Relaxed structures: CaC2

In CaC2, every Ca atom was replaced by Mg or Sr. Each began in the structure of CaC2, and the atoms and the lattice relaxed within its symmetry.

CaC2 (C2/m), relaxed in LDA (VASP):
{"group": "C2/m", "cell": {"a": 6.969, "b": 3.724, "c": 7.284, "beta": 106.87}, "sites": [["C", "4i", 0.0494, 0.5, 0.9406], ["C", "4i", 0.0808, 0, 0.5659], ["Ca", "4i", 0.1985, 0, 0.2466]]}

CaC2 (C2/m), relaxed in WC (SIESTA):
{"group": "C2/m", "cell": {"a": 7.086, "b": 3.784, "c": 7.349, "beta": 106.92}, "sites": [["C", "4i", 0.0517, 0.5, 0.9411], ["C", "4i", 0.0822, 0, 0.5665], ["Ca", "4i", 0.1992, 0, 0.2466]]}

MgC2 (C2/m), relaxed in LDA (VASP):
{"group": "C2/m", "cell": {"a": 6.454, "b": 3.357, "c": 6.579, "beta": 105.51}, "sites": [["C", "4i", 0.0594, 0.5, 0.9389], ["C", "4i", 0.0883, 0, 0.5686], ["Mg", "4i", 0.2036, 0, 0.2457]]}

MgC2 (C2/m), relaxed in WC (SIESTA):
{"group": "C2/m", "cell": {"a": 6.589, "b": 3.408, "c": 6.67, "beta": 105.53}, "sites": [["C", "4i", 0.0612, 0.5, 0.9397], ["C", "4i", 0.0888, 0, 0.5694], ["Mg", "4i", 0.2037, 0, 0.2449]]}

SrC2 (C2/m), relaxed in WC (SIESTA):
{"group": "C2/m", "cell": {"a": 7.542, "b": 4.048, "c": 7.79, "beta": 107.63}, "sites": [["C", "4i", 0.0451, 0.5, 0.9418], ["C", "4i", 0.078, 0, 0.5634], ["Sr", "4i", 0.2036, 0, 0.2475]]}

SrC2 (C2/m), held on the lattice of CaC2, relaxed in HSE06 (our DFT code):
{"group": "C2/m", "cell": {"a": 7.201, "b": 3.834, "c": 7.377, "beta": 107.05}, "sites": [["C", "4i", 0.051, 0.5, 0.9454], ["C", "4i", 0.0784, 0, 0.5636], ["Sr", "4i", 0.1964, 0, 0.2461]]}

SrC2 (C2/m), held on the lattice of CaC2, relaxed in r2SCAN (our DFT code):
{"group": "C2/m", "cell": {"a": 7.169, "b": 3.824, "c": 7.395, "beta": 107.03}, "sites": [["C", "4i", 0.0511, 0.5, 0.9452], ["C", "4i", 0.0786, 0, 0.5639], ["Sr", "4i", 0.1953, 0, 0.2461]]}

SrC2 (C2/m), held on the lattice of CaC2, relaxed in LDA (VASP):
{"group": "C2/m", "cell": {"a": 6.966, "b": 3.724, "c": 7.288, "beta": 106.86}, "sites": [["C", "4i", 0.0533, 0.5, 0.9447], ["C", "4i", 0.0803, 0, 0.5655], ["Sr", "4i", 0.1908, 0, 0.2459]]}

SrC2 (C2/m), held on the lattice of CaC2, relaxed in WC (SIESTA):
{"group": "C2/m", "cell": {"a": 7.086, "b": 3.784, "c": 7.348, "beta": 106.92}, "sites": [["C", "4i", 0.0546, 0.5, 0.9443], ["C", "4i", 0.0817, 0, 0.5663], ["Sr", "4i", 0.1905, 0, 0.2461]]}
